Orthorhombic MnFe3Pt2CoNi from first principles

MnFe3Pt2CoNi was modelled from MnFe3Pt2Ni2 (Amm2; itself made from Fe3Pt by substitution) by making a 2 + 2 superlattice of Ni and Co (001) planes ({110} on the underlying tetragonal axes).

VASP relaxed the cell in PBEsol, with PBE PAW potentials (Mn_pv, Fe, Co, Ni, Pt), a 500 eV cutoff, Gaussian smearing of 0.1 eV. That geometry also served for LAK (VASP). A copy was also relaxed with the machine-learned potential SevenNet-0.

Computing times, on virtual CPUs of a shared server
Method | k-points | Work | Runs | Total CPU time
PBEsol (VASP) | 9×5×5 or 11×8×8 | 4 cells of 8 to 16 atoms, relaxed | 34 | 11 h
LAK (VASP) | 9×5×5 or 11×8×8 | 4 cells of 8 to 16 atoms, fixed geometry | 22 | 8.8 h
This crystal was computed as one of a series. A total includes any relaxation, mostly from another method's geometry, and further runs for band edges, spin states, other properties or references, whose cells and meshes can differ.

The formation energy's elemental references include antiferromagnetic fcc Mn. The density of states is a broadened average over interpolated bands, and can be 20% or more from the value at the Fermi level itself. The spins were started parallel, and another order may lie lower. The k-mesh alone can make changes of about 3% in the density of states, so its trend here is hardly resolved.

data_MnFe3Pt2CoNi
_symmetry_space_group_name_H-M 'Pmm2'
_symmetry_Int_Tables_number 25
_cell_length_a 3.736
_cell_length_b 7.336
_cell_length_c 7.23
_cell_angle_alpha 90
_cell_angle_beta 90
_cell_angle_gamma 90
loop_
_atom_site_label
_atom_site_fract_x
_atom_site_fract_y
_atom_site_fract_z
Mn1 0.5 0 0.0061
Mn2 0.5 0.5 0.5062
Fe1 0 0.2348 0.5007
Fe2 0 0.2639 0.9977
Fe3 0 0.5 0.2476
Fe4 0 0 0.749
Co1 0.5 0 0.4974
Ni1 0.5 0.5 0.997
Ni2 0 0 0.2454
Co2 0 0.5 0.7463
Pt1 0.5 0.2514 0.2511
Pt2 0.5 0.2493 0.753

Property | PBEsol | SevenNet-0 | LAK
Formation energy (eV/atom) | −0.063 | −0.067 | n/a
Spin moment per atom (μB) | 1.82 | n/a | 2.04
Volume per atom (Å³) | 12.39 | 12.46 | n/a
Density of states within 0.4 eV of E_F (states/eV per atom) | 1.04 | n/a | 0.47

It has no band gap in PBEsol.

At 0 K, SevenNet-0 finds a vibration that is very soft or unstable.